MgTaCu2 (Pmmm)

MgTaCu2 was derived from MgTaIr2 (Pmmm) by replacing Ir by Cu.

PBEsol: plane-wave DFT (our DFT code), gave the structure
HSE06: hybrid DFT (our DFT code), relaxed for itself

Computing times, on virtual CPUs of a shared AMD EPYC server
Method | k-points | One run
PBEsol (our DFT code) | 13×11×6 | 40 s on 1 CPU
r2SCAN (our DFT code) | 13×11×6 | 40 s on 1 CPU
MS-B86bl (VASP) | 13×11×6 | not given
HSE03+SOC (our DFT code) | 11×9×5 | 1.7 min on 12 CPUs
HSE06 (our DFT code) | 11×9×5 | 38 s on 4 CPUs
One run is the wall time to compute the 4-atom cell from scratch, at fixed geometry with those k-points, plus any analysis of its bands, orbitals and charges, which differs between methods.

The cell's proportions changed by 44% as it relaxed. The relaxed crystal lies within 0.1 Å of the higher symmetry P4/mmm. In a test of crystals so near a higher symmetry, about one in twenty had stopped over 1 meV per atom short of its minimum. The plasma energy is the unscreened one, from the bands' slopes on the Fermi surface, which was sampled on a fine grid of its own, and not on the k-mesh. It is not the plasmon's energy, which is shifted by transitions between bands. Among metals that have been measured, Drude fits to optical data mostly come within 10% of such values for simple and noble metals. They are up to about 40% lower for transition metals and their compounds, and lower still for strongly correlated ones. The mean over directions is a root mean square. Spin-orbit coupling can matter with Ta: in tests on metals with 5d elements, it lowered the plasma energy by 5% typically and 17% at most. The resistivity is only the part that phonons cause in a perfect, ordered crystal, by the Boltzmann equation with harmonic phonons and no thermal expansion. In tests, half of 74 compounds measured 1.1 to 2 times r2SCAN's value, or 1.2 to 2.1 times PBEsol's, in part from their defects. A quarter measured more, carbides often several times as much, and a few about a third less than was computed. Spin-orbit coupling is left out, and can matter with Ta: in tests with Ta, W, Re, Ir and Pt, leaving it out put the resistivity 4 to 36% low. The mean over directions is the inverse of the mean conductivity, and is near a polycrystal's value. HSE06 tends to make a metal's bands too wide and its moments too large, so a GGA is often nearer to measurement.

The crystal is orthorhombic, Pmmm (No. 47), with a = 2.840 Å, b = 2.879 Å, c = 7.178 Å. Its sites are Mg 1a (0, 0, 0); Ta 1c (0, 0, 1/2); Cu 2t (1/2, 1/2, 0.250).

At 0 K, PBEsol finds no imaginary vibration in a supercell of 200 atoms, though the machine-learned potential PET-MAD-S 1.6 finds a vibration that is very soft or unstable. In PBEsol it is unstable against its elements.

Method | Formation energy (eV/atom) | Volume per atom (Å³) | Resistivity from phonons at 300 K (mean over directions), in μΩ cm | Drude plasma energy (mean over directions), in eV
PBEsol | 0.044 | 14.68 | 15.4 | 6.39
HSE06 | 0.070 | 15.16 | n/a | n/a

It has no band gap in PBEsol. It has none in HSE03+SOC or HSE06 either.